Computed properties of Mg7NiO8 (P4/mmm)

The starting structure is a calculated one, made by putting other elements into a structure from the Materials Project or the Crystallography Open Database and relaxing it with the learned potential PET-OMat.

Method
Structure relaxed by r2SCAN in the program VASP. Also run on that structure: the hybrid HSE06 (VASP). Relaxed separately: PBEsol (VASP).

Computing times, on virtual CPUs of a shared Intel Xeon server
Method | k-points | One run
r2SCAN (VASP) | 8×8×4 | not given
PBEsol (VASP) | 8×8×4 | not given
OFR2 (VASP) | 8×8×4 | not given
HSE06 (VASP) | 8×8×4 | not given
PBEsol+DMFT (w2dynamics) | 8×8×4 | 10 min on 8 CPUs
One run is the wall time to compute the 16-atom cell from scratch, at fixed geometry with those k-points, plus any analysis of its bands, orbitals and charges, which differs between methods. HSE06 (VASP) takes its exact exchange from every second k-point along each axis. DMFT's k-points and times are for primitive cells, which can have fewer atoms, and one run covers its bands and all the iterations of its loop.

The density of states is a broadened average over interpolated bands, and can be 20% or more from the value at the Fermi level itself. The spins were started parallel, and another order may lie lower.

Properties
Property | r2SCAN | HSE06 | PBEsol
Band gap (eV) | 1.17 | 3.53 | 0.00
Formation energy (eV/atom) | −2.809 | n/a | −2.549
Spin moment per atom (μB) | 0.13 | 0.12 | 0.11
Volume per atom (Å³) | 9.21 | n/a | 9.25
Density of states within 0.4 eV of E_F (states/eV per atom) | n/a | n/a | 0.09

In r2SCAN the valence edge is mainly O p and Ni d; the conduction edge is mainly Ni d. Dynamical mean-field theory (PBEsol+DMFT in w2dynamics; U = 8.9 eV and J = 0.93 eV on Ni d; a static U of 8 eV on O p) describes the paramagnet at 600 K. Such results depend on U and J, and a gap is typically 0.6 eV off. The paramagnet is an insulator, whose states are 51% Ni d just below the gap and 86% just above. It has a gap of about 5.3 eV and unscreened d moments of up to 1.9 μB.

Experiment
The measured band gap is 4.8 eV (Niedermeier et al., 2016; one of 2 reports; on samples of about this composition whose sites are disordered), while HSE06 gives 3.53 eV.

Stability
At 0 K, the machine-learned potential SevenNet-l3i5 finds no imaginary vibration in a supercell of 64 atoms.

Structure
The crystal is tetragonal (P4/mmm). Its primitive cell in fractional coordinates:
a, b, c = 4.193, 4.193, 8.378 Å; α, β, γ = 90°, 90°, 90°
O 0 0.5 0.5
O 0.5 0 0.5
O 0 0.5 0
O 0.5 0 0
O 0 0 0.2508
O 0 0 0.7492
O 0.5 0.5 0.249
O 0.5 0.5 0.751
Mg 0 0 0
Mg 0 0 0.5
Mg 0.5 0.5 0
Mg 0 0.5 0.2514
Mg 0 0.5 0.7486
Mg 0.5 0 0.2514
Mg 0.5 0 0.7486
Ni 0.5 0.5 0.5